Crystal record: K2Mn3Si5O14 (P-1)

The starting structure is that of K2Cu3Ge5O14 (P-1), with Cu replaced by Mn, and Ge replaced by Si.

VASP relaxed the atoms and the lattice in PBE+U, with PBE PAW potentials (O, Si, K_sv, Mn_pv), a 520 eV cutoff, Gaussian smearing of 0.05 eV, U = 3.9 eV on Mn d and 4×3×3 k-points along the computed cell's own vectors. r2SCAN was run once at that geometry, with no U, from the same starting spins. The spins are collinear and spin–orbit coupling is left out, so no moment has an orbital part. An atom's moment is the part within a sphere round it, so the atoms' moments needn't add up to the cell's. In a test, such moments on V to Ni lay typically 0.2 to 0.4 μB from measured ordered moments. In a test, a search of spin orders like the one below ended with antiparallel spins for three in four known antiferromagnets, and with parallel ones for seven in eight ferromagnets.

Computing times, on virtual CPUs of a shared server
Method | k-points | Work | Runs | Total CPU time
PBE+U (VASP) | 4×3×3 | 1 cell of 24 atoms, relaxed | 9 | 2.8 h
r2SCAN (VASP) | 4×3×3 | 1 cell of 24 atoms, fixed geometry | 1 | 38 min
A total includes any relaxation, mostly from another method's geometry, and further runs for band edges, spin states, other properties or references, whose cells and meshes can differ.

A machine-learned potential finds that the relaxed structure, once disturbed, distorts and gains about 78 meV per atom or more. The PBE+U formation energy is against the pure elements, each relaxed by the same method but with no U on Mn. It includes the fitted corrections of Wang et al. (2021) that the Materials Project uses: −0.687 eV for each O and −1.668 eV for each Mn. In a test on known compounds, such values lay typically 0.05 eV per atom from measured enthalpies, and over 0.18 in one case of ten. It doesn't show whether the crystal is stable against other compounds.

Property | Method and value
Net spin moment of the 24-atom cell | PBE+U gives 5.00 μB, r2SCAN gives 5.00 μB
Formation energy | PBE+U gives −2.763 eV/atom
Volume | PBE+U gives 13.49 Å³ per atom

In PBE+U the state given has antiparallel spins that don't cancel, and a gap at the computed k-points. Its spins started with sizes of 5 μB on Mn. The crystal was first relaxed from a start with parallel spins, and two other patterns of signs were then tried at that geometry. The lower lay 26 meV per atom of Mn below the first state, so it was relaxed in its turn and is the one given. The first had parallel spins, with a net moment of 15.00 μB for this cell. An order that wasn't tried may lie lower. The relaxation kept the symmetry of the atoms and their starting spins. Any distortions of under 0.02 Å were then averaged out.

The crystal is triclinic (P-1). Its 24-atom cell in fractional coordinates:
a, b, c = 6.143, 7.069, 7.949 Å; α, β, γ = 86.23°, 70.48°, 84.91°
O 0.9292 0.2456 0.4835
O 0.4143 0.8046 0.1951
O 0.2392 0.4789 0.2776
O 0.2228 0.1505 0.1455
O 0.6149 0.8312 0.5729
O 0.0376 0.2372 0.7912
O 0.3851 0.1688 0.4271
O 0.0708 0.7544 0.5165
O 0.9624 0.7628 0.2088
O 0.7772 0.8495 0.8545
O 0.5857 0.1954 0.8049
O 0.7608 0.5211 0.7224
O 0.6654 0.0918 0.0991
O 0.3346 0.9082 0.9009
Si 0.1641 0.7094 0.2976
Si 0.8359 0.2906 0.7024
Si 0.8027 0.7489 0.6669
Si 0.1973 0.2511 0.3331
Si 0.5 0 0
K 0.7192 0.4504 0.1676
K 0.2808 0.5496 0.8324
Mn 0.374 0.083 0.6754
Mn 0 0 0
Mn 0.626 0.917 0.3246

Spin moments in μB, in the same order of atoms:
PBE+U: 0.00 0.02 0.00 −0.02 0.04 0.00 0.04 0.00 0.00 −0.02 0.02 0.00 0.00 0.00 0.00 0.00 0.00 0.00 0.00 0.00 0.00 4.58 −4.58 4.58
r2SCAN: 0.00 0.04 0.00 −0.02 0.07 0.00 0.07 0.00 0.00 −0.02 0.04 0.00 0.00 0.00 0.00 0.00 0.00 0.00 0.00 0.00 0.00 4.49 −4.49 4.49